Relaxed structures: TiMoCo2Si2

Hydrostatic pressure was applied to TiMoCo2Si2. The atoms and the lattice relaxed at each pressure.

TiMoCo2Si2 (Pmc21), relaxed in PBEsol (GPAW):
{"group": "Pmc2_1", "cell": {"a": 3.598, "b": 6.876, "c": 6.036}, "sites": [["Co", "2a", 0, 0.1905, 0.1417], ["Co", "2b", 0.5, 0.3148, 0.8575], ["Mo", "2b", 0.5, 0.0689, 0.4765], ["Si", "2a", 0, 0.1278, 0.7714], ["Si", "2b", 0.5, 0.3674, 0.2309], ["Ti", "2a", 0, 0.4314, 0.522]]}

TiMoCo2Si2 (Pmc21), at 4 GPa, relaxed in PBEsol (GPAW):
{"group": "Pmc2_1", "cell": {"a": 3.577, "b": 6.842, "c": 6.001}, "sites": [["Co", "2a", 0, 0.1905, 0.142], ["Co", "2b", 0.5, 0.3149, 0.8573], ["Mo", "2b", 0.5, 0.0692, 0.4764], ["Si", "2a", 0, 0.1279, 0.7713], ["Si", "2b", 0.5, 0.3679, 0.2309], ["Ti", "2a", 0, 0.4312, 0.5221]]}

TiMoCo2Si2 (Pmc21), at 8 GPa, relaxed in PBEsol (GPAW):
{"group": "Pmc2_1", "cell": {"a": 3.557, "b": 6.81, "c": 5.97}, "sites": [["Co", "2a", 0, 0.1906, 0.1422], ["Co", "2b", 0.5, 0.3149, 0.8571], ["Mo", "2b", 0.5, 0.0694, 0.4763], ["Si", "2a", 0, 0.128, 0.7712], ["Si", "2b", 0.5, 0.3684, 0.231], ["Ti", "2a", 0, 0.431, 0.5222]]}

TiMoCo2Si2 (Pmc21), at 16 GPa, relaxed in PBEsol (GPAW):
{"group": "Pmc2_1", "cell": {"a": 3.521, "b": 6.751, "c": 5.912}, "sites": [["Co", "2a", 0, 0.1906, 0.1426], ["Co", "2b", 0.5, 0.315, 0.8569], ["Mo", "2b", 0.5, 0.0699, 0.4761], ["Si", "2a", 0, 0.1281, 0.771], ["Si", "2b", 0.5, 0.3692, 0.2311], ["Ti", "2a", 0, 0.4307, 0.5223]]}
